Relaxed structures: WMo3Se5Te3

In WMo3Se5Te3, every Mo atom was replaced by Ti, Hf, Ta or Re. Each began in the structure of WMo3Se5Te3, and the atoms and the lattice relaxed within its symmetry.

WHf3Se5Te3 (P3m1), held on the lattice of WMo3Se5Te3, relaxed in rVV10:
{"group": "P3m1", "cell": {"a": 3.444, "c": 27.11}, "sites": [["Hf", "1a", 0, 0, 0.8658], ["Hf", "1c", "2/3", "1/3", 0.1244], ["Hf", "1c", "2/3", "1/3", 0.6279], ["Se", "1a", 0, 0, 0.5627], ["Se", "1a", 0, 0, 0.6923], ["Se", "1c", "2/3", "1/3", 0.3184], ["Se", "1c", "2/3", "1/3", 0.8014], ["Se", "1c", "2/3", "1/3", 0.9311], ["Te", "1a", 0, 0, 0.0449], ["Te", "1a", 0, 0, 0.2036], ["Te", "1c", "2/3", "1/3", 0.4488], ["W", "1a", 0, 0, 0.3787]]}
